Magnetic moments of HfNiAs (Pnma)

The starting structure is Materials Project mp-1212191.

VASP relaxed the atoms and the lattice in PBE, with PBE PAW potentials (Ni_pv, As, Hf_pv), a 520 eV cutoff, Gaussian smearing of 0.1 eV and 4×7×4 k-points along the computed cell's own vectors. The spins are collinear and spin–orbit coupling is left out, so no moment has an orbital part. An atom's moment is the part within a sphere round it, so the atoms' moments needn't add up to the cell's.

Computing times, on virtual CPUs of a shared Intel Xeon server
Method | k-points | Work | Runs | Total CPU time
PBE (VASP) | 4×7×4 | 1 cell of 12 atoms, relaxed | 7 | 4.3 h
A total includes any relaxation, mostly from another method's geometry, and further runs for band edges, spin states, other properties or references, whose cells and meshes can differ.

The PBE formation energy is against the pure elements, each relaxed by the same method, and has no fitted corrections. In a test on known compounds, such values lay typically 0.05 eV per atom from measured enthalpies, and over 0.18 in one case of ten. It doesn't show whether the crystal is stable against other compounds.

The crystal is orthorhombic, Pnma (No. 62), with a = 6.441 Å, b = 3.863 Å, c = 7.329 Å. These and the sites are of the conventional cell, and the computed one has 12 atoms.

Element | Site | Position | Spin moment in PBE (μB)
Ni | 4c | 0.3356, 1/4, 0.4260 | 0.00
As | 4c | 0.2190, 1/4, 0.1084 | 0.00
Hf | 4c | 0.0152, 3/4, 0.3143 | 0.00

Net spin moment of the 12-atom cell: PBE gives 0.00 μB
Formation energy: PBE gives −0.793 eV/atom
Volume: PBE gives 15.20 Å³ per atom

In PBE the state given has no atom with a moment of 0.1 μB or more, and no gap or one of under 0.1 eV. Its spins started with sizes of 1.5 μB on Ni. The crystal was first relaxed from a start with parallel spins, and two other patterns of signs were then tried at that geometry. Both ended with much the same moments as the first. An order that wasn't tried may lie lower. The relaxation kept the symmetry of the atoms and their starting spins. Any distortions of under 0.02 Å were then averaged out.